Relaxed structures: CaTiO3

In CaTiO3, every Ti atom was replaced by Nb or Hf. Each began in the structure of CaTiO3, and the atoms and the lattice relaxed within its symmetry.

CaHfO3 (Pm-3m), held on the lattice of CaTiO3, relaxed in PBEsol (VASP):
{"group": "Pm-3m", "cell": {"a": 3.844}, "sites": [["Ca", "1a", 0, 0, 0], ["Hf", "1b", 0.5, 0.5, 0.5], ["O", "3c", 0, 0.5, 0.5]]}
